Tetragonal Pd4Cd5 from first principles

This crystal was derived from Pd4Ag5 (I4/mmm) by replacing Ag by Cd.

The geometry is from r2SCAN (VASP, 450 eV cutoff) under symmetry constraints. Values from PBEsol (VASP) and the machine-learned potential MACE-MPA-0 follow a separate relaxation.

Computing times, on virtual CPUs of a shared AMD EPYC server
Method | k-points | One run
r2SCAN (VASP) | 9×9×9 | not given
r2SCAN (GPAW) | 9×9×9 | 12 min on 8 CPUs
PBEsol (VASP) | 9×9×9 | not given
MS-PBEl (VASP) | 9×9×9 | not given
MACE-MPA-0 | n/a | 1.1 s on 1 CPU
One run is the wall time to compute the 9-atom cell from scratch, at fixed geometry with those k-points, plus any analysis of its bands, orbitals and charges, which differs between methods.

The density of states is a broadened average over interpolated bands, and can be 20% or more from the value at the Fermi level itself.

Formation energy (eV/atom): r2SCAN gives −0.326, PBEsol gives −0.299, MACE-MPA-0 gives −0.309
Volume per atom (Å³): r2SCAN gives 17.53, PBEsol gives 17.02, MACE-MPA-0 gives 18.15
Bulk modulus (GPa): MACE-MPA-0 gives 87
Density of states within 0.4 eV of E_F (states/eV per atom): r2SCAN gives 0.33, PBEsol gives 0.34

It has no band gap in r2SCAN.

At 0 K, MACE-MPA-0 finds no imaginary vibration in a supercell of 72 atoms.

The crystal is tetragonal (I4/mmm). Its primitive cell in extended XYZ format, in Å:
9
Lattice="-4.431 4.431 2.0087 4.431 -4.431 2.0087 4.431 4.431 -2.0087" pbc="T T T"
Pd 2.955 2.955 0
Pd 1.476 1.476 2.009
Pd 1.476 -1.476 2.009
Pd -1.476 1.476 2.009
Cd 0 0 0
Cd 2.853 0 0
Cd 6.009 0 0
Cd 0 2.853 0
Cd 0 6.009 0